Relaxed structures: LiCaAs

One point defect at a time was put into LiCaAs: Ca-on-Li antisite; As-on-Li antisite; Li-on-Ca antisite. The perfect cell has 24 atoms. Its lattice was held, and the atoms relaxed.

LiCaAs (P4/nmm), relaxed in PBEsol (our DFT code):
{"group": "P4/nmm", "origin": 2, "cell": {"a": 4.204, "c": 6.865}, "sites": [["As", "2c", 0.25, 0.25, 0.7666], ["Ca", "2c", 0.25, 0.25, 0.3319], ["Li", "2a", 0.25, 0.75, 0]]}

LiCaAs (P4/nmm), relaxed in r2SCAN (VASP):
{"group": "P4/nmm", "origin": 2, "cell": {"a": 4.252, "c": 6.871}, "sites": [["As", "2c", 0.25, 0.25, 0.7683], ["Ca", "2c", 0.25, 0.25, 0.3306], ["Li", "2a", 0.25, 0.75, 0]]}

A neutral Ca-on-Li antisite in LiCaAs (P4/nmm), 24-atom cell, spin-polarized, relaxed in PBEsol (our DFT code):
{"group": "I-4m2", "cell": {"a": 8.407, "c": 13.731}, "sites": [["As", "8i", 0, 0.2498, 0.6153], ["As", "8i", 0, 0.258, 0.1214], ["Ca", "2a", 0, 0, 0], ["Ca", "8i", 0, 0.2482, 0.3332], ["Ca", "8i", 0, 0.2595, 0.828], ["Li", "2b", 0, 0, 0.5], ["Li", "4f", 0, 0.5, 0.5003], ["Li", "8g", 0.2433, 0.2433, 0.5]]}

A neutral As-on-Li antisite in LiCaAs (P4/nmm), 24-atom cell, relaxed in PBEsol (our DFT code):
24
Lattice="0 8.4074 0 -8.4074 0 0 4.2037 4.2037 6.8655" pbc="T T T"
Li -4.218 4.142 0.035
Li -0.014 4.112 0.035
Li -6.416 6.265 0.041
Li -2.02 6.265 0.041
Li -4.218 8.42 0.066
As -4.218 6.291 1.504
As -4.218 2.068 1.623
As -0.014 6.108 1.778
As -0.014 2.21 1.87
Ca -6.454 8.366 2.213
Ca -1.982 8.366 2.213
Ca -6.289 4.2 2.328
Ca -2.147 4.2 2.328
Ca -4.218 6.446 4.409
Ca -0.014 6.317 4.61
Ca -4.218 10.467 4.59
Ca -0.014 10.404 4.772
As -2.047 4.173 5.259
As 2.018 4.173 5.259
As -2.134 8.389 5.267
As 2.105 8.389 5.267
As -4.218 4.757 6.664
Li -2.146 6.36 6.855
Li 2.117 6.36 6.855

A neutral As-on-Li antisite in LiCaAs (P4/nmm), 24-atom cell, relaxed in r2SCAN (VASP):
24
Lattice="0 8.5036 0 -8.5036 0 0 4.2518 4.2518 6.871" pbc="T T T"
Li -4.266 4.182 0.037
Li -0.014 4.157 0.047
Li -6.48 6.309 0.046
Li -2.052 6.309 0.046
Li -4.266 8.521 0.076
As -4.266 6.354 1.485
As -4.266 2.094 1.611
As -0.014 6.173 1.761
As -0.014 2.244 1.886
Ca -6.549 8.461 2.183
Ca -1.984 8.461 2.183
Ca -6.363 4.245 2.333
Ca -2.169 4.245 2.333
Ca -4.266 6.553 4.397
Ca -0.014 6.376 4.622
Ca -4.266 10.586 4.611
Ca -0.014 10.524 4.799
As -2.071 4.214 5.285
As 2.042 4.214 5.285
As -2.155 8.481 5.274
As 2.126 8.481 5.274
As -4.266 4.866 6.655
Li -2.168 6.441 6.856
Li 2.139 6.441 6.856

A neutral Li-on-Ca antisite in LiCaAs (P4/nmm), 24-atom cell, relaxed in PBEsol (our DFT code):
{"group": "I4mm", "cell": {"a": 8.407, "c": 13.731}, "sites": [["As", "2a", 0, 0, 0.3833], ["As", "2a", 0, 0, 0.8783], ["As", "4b", 0, 0.5, 0.3836], ["As", "8c", 0.2493, 0.2493, 0.6157], ["Ca", "2a", 0, 0, 0.6629], ["Ca", "4b", 0, 0.5, 0.1642], ["Ca", "8c", 0.2478, 0.2478, 0.3319], ["Li", "2a", 0, 0, 0.1777], ["Li", "8d", 0, 0.2387, 0.0039], ["Li", "8d", 0, 0.2509, 0.499]]}

A neutral Li-on-Ca antisite in LiCaAs (P4/nmm), 24-atom cell, relaxed in r2SCAN (VASP):
{"group": "I4mm", "cell": {"a": 8.504, "c": 13.742}, "sites": [["As", "2a", 0, 0, 0.3839], ["As", "2a", 0, 0, 0.8789], ["As", "4b", 0, 0.5, 0.3841], ["As", "8c", 0.2491, 0.2491, 0.6146], ["Ca", "2a", 0, 0, 0.662], ["Ca", "4b", 0, 0.5, 0.1633], ["Ca", "8c", 0.2479, 0.2479, 0.3324], ["Li", "2a", 0, 0, 0.1799], ["Li", "8d", 0, 0.2388, 0.0039], ["Li", "8d", 0, 0.2507, 0.4992]]}
